Relaxed structures: TaWMo2N4

One point defect at a time was put into TaWMo2N4: N vacancy (next to 3 Mo, 1 Ta and 2 W); Mo vacancy (site 2 of 2); Ta-on-Mo antisite (site 2 of 2). The perfect cell has 24 atoms. Its lattice was held, and the atoms relaxed.

TaWMo2N4 (C2), relaxed in r2SCAN:
{"group": "C2", "cell": {"a": 5.734, "b": 9.955, "c": 2.885, "beta": 90.0}, "sites": [["Mo", "2a", 0, 0.746, 0], ["Mo", "2b", 0, 0.5012, 0.5], ["N", "4c", 0.239, 0.0843, 0.0001], ["N", "4c", 0.2464, 0.3332, 0.4997], ["Ta", "2b", 0, 0.998, 0.5], ["W", "2a", 0, 0.2532, 0]]}

TaWMo2N4 (C2), relaxed in PBEsol:
{"group": "C2", "cell": {"a": 5.698, "b": 9.916, "c": 2.87, "beta": 90.0}, "sites": [["Mo", "2a", 0, 0.2538, 0], ["Mo", "2b", 0, 0.4989, 0.5], ["N", "4c", 0.2412, 0.9157, 0.9999], ["N", "4c", 0.2469, 0.667, 0.5006], ["Ta", "2b", 0, 0.0019, 0.5], ["W", "2a", 0, 0.7468, 0]]}

A neutral N vacancy (next to 3 Mo, 1 Ta and 2 W) in TaWMo2N4 (C2), 24-atom cell, relaxed in r2SCAN:
23
Lattice="-2.885 -5.7336 0 2.885 -2.8668 4.9777 -2.885 2.8668 4.9777" pbc="T T T"
Mo -1.456 -2.865 0.02
N -0.007 -1.389 0.821
N -2.861 -4.342 0.859
Mo 0.019 -2.86 2.449
W -2.87 -5.705 2.518
Mo -2.895 -2.865 2.467
N -1.446 -7.091 3.328
N -1.447 -1.451 3.309
N -1.429 1.417 3.302
Ta -1.444 -2.914 4.929
Mo -1.443 -5.752 5.032
Ta -4.32 -2.871 4.963
Ta 1.438 -2.862 4.953
Mo -1.426 -0.021 4.968
N -2.884 -4.283 5.815
N 0.009 -4.252 5.805
N -2.879 -1.462 5.83
N -0.029 -1.49 5.809
Mo -0.012 -0.001 7.431
W 0.002 -2.871 7.495
W -2.898 -2.831 7.498
N -1.44 -4.275 8.312
N -1.459 -1.448 8.281

A neutral N vacancy (next to 3 Mo, 1 Ta and 2 W) in TaWMo2N4 (C2), 24-atom cell, relaxed in PBEsol:
23
Lattice="-2.8698 -5.6977 0 2.8698 -2.8488 4.958 -2.8698 2.8488 4.958" pbc="T T T"
Mo -1.449 -2.849 0.02
N -0.008 -1.391 0.82
N -2.847 -4.306 0.861
Mo 0.022 -2.837 2.438
W -2.859 -5.674 2.507
Mo -2.882 -2.841 2.454
N -1.437 -7.044 3.313
N -1.438 -1.45 3.293
N -1.421 1.411 3.288
Ta -4.297 -2.853 4.944
Ta -1.438 -2.891 4.913
Ta 1.431 -2.844 4.933
Mo -1.42 -0.021 4.949
Mo -1.434 -5.72 5.012
N -2.867 -4.263 5.791
N 0.006 -4.236 5.78
N -0.028 -1.472 5.789
N -2.864 -1.446 5.809
Mo -0.011 0.001 7.404
W 0.002 -2.852 7.463
W -2.88 -2.817 7.466
N -1.452 -1.434 8.247
N -1.433 -4.25 8.277

A neutral Mo vacancy (site 2 of 2) in TaWMo2N4 (C2), 24-atom cell, relaxed in r2SCAN:
23
Lattice="-2.885 -5.7336 0 2.885 -2.8668 4.9777 -2.885 2.8668 4.9777" pbc="T T T"
N -0.002 -1.373 0.843
N -2.848 -4.38 0.865
Mo -2.88 -2.857 2.437
Mo 0 -2.867 2.443
W -2.862 -5.723 2.524
N -1.432 -4.25 3.27
N 1.432 -1.484 3.27
N -1.425 -1.4 3.325
N -1.432 1.418 3.304
Ta -1.454 -2.964 4.97
Ta -4.328 -2.867 4.974
Ta 1.454 -2.769 4.97
Mo -4.303 0.023 4.978
Mo -1.467 -0.023 4.978
N -2.922 -4.221 5.843
N 0.044 -4.208 5.849
N -2.883 -1.494 5.821
N -0.044 -1.526 5.849
Mo -0.005 -0.01 7.415
W -2.908 -2.877 7.502
W 0 -2.867 7.485
N -1.453 -4.285 8.282
N -1.46 -1.467 8.303

A neutral Mo vacancy (site 2 of 2) in TaWMo2N4 (C2), 24-atom cell, relaxed in PBEsol:
23
Lattice="-2.8698 -5.6977 0 2.8698 -2.8488 4.958 -2.8698 2.8488 4.958" pbc="T T T"
N -0.002 -1.373 0.84
N -2.834 -4.34 0.861
Mo -2.863 -2.84 2.426
Mo 0 -2.849 2.433
W -2.846 -5.688 2.511
N -1.424 -4.226 3.256
N 1.424 -1.472 3.256
N -1.417 -1.395 3.315
N -1.425 1.41 3.29
Ta -1.445 -2.941 4.951
Ta -4.305 -2.849 4.952
Ta 1.445 -2.757 4.951
Mo -4.282 0.022 4.961
Mo -1.457 -0.022 4.961
N -2.905 -4.206 5.819
N 0.041 -4.194 5.826
N -2.868 -1.476 5.798
N -0.041 -1.504 5.826
Mo -0.007 -0.009 7.384
W -2.894 -2.858 7.469
W 0 -2.849 7.455
N -1.445 -4.259 8.248
N -1.453 -1.453 8.273

A neutral Ta-on-Mo antisite (site 2 of 2) in TaWMo2N4 (C2), 24-atom cell, relaxed in r2SCAN:
24
Lattice="-2.885 -5.7336 0 2.885 -2.8668 4.9777 -2.885 2.8668 4.9777" pbc="T T T"
N -2.891 -4.334 0.829
N 0.003 -1.376 0.84
Mo -2.874 -2.867 2.482
Mo 0 -2.867 2.466
W -0.014 -0.001 2.51
N -1.441 -7.126 3.324
N -1.444 -4.341 3.324
N -1.444 -1.404 3.31
N -1.446 1.422 3.312
Ta -1.443 -5.734 5.003
Ta -4.328 -2.867 4.956
Ta -1.441 -2.857 4.957
Ta 1.441 -2.877 4.957
Mo -4.32 -0.003 4.974
Mo -1.45 0.003 4.974
N -2.879 -4.267 5.806
N -0.009 -4.265 5.808
N -2.888 -1.491 5.817
N 0.009 -1.469 5.808
W -2.871 -2.866 7.488
W 0 -2.867 7.506
Mo -0.011 0 7.46
N -1.439 -4.288 8.289
N -1.441 -1.463 8.288

A neutral Ta-on-Mo antisite (site 2 of 2) in TaWMo2N4 (C2), 24-atom cell, relaxed in PBEsol:
24
Lattice="-2.8698 -5.6977 0 2.8698 -2.8488 4.958 -2.8698 2.8488 4.958" pbc="T T T"
N -2.874 -4.3 0.827
N 0.003 -1.379 0.836
Mo -2.86 -2.848 2.471
Mo 0 -2.849 2.455
W -0.013 -0.001 2.499
N -1.433 -7.089 3.306
N -1.436 -4.306 3.306
N -1.436 -1.398 3.298
N -1.439 1.415 3.298
Ta 1.433 -2.858 4.939
Ta -4.305 -2.849 4.938
Ta -1.433 -2.84 4.939
Ta -1.435 -5.698 4.98
Mo -4.295 -0.003 4.957
Mo -1.445 0.003 4.957
N -2.866 -4.246 5.785
N -0.006 -4.245 5.788
N -2.872 -1.47 5.794
N 0.006 -1.452 5.788
Mo -0.01 -0.001 7.429
W -2.857 -2.848 7.457
W 0 -2.849 7.475
N -1.431 -4.264 8.256
N -1.434 -1.451 8.256
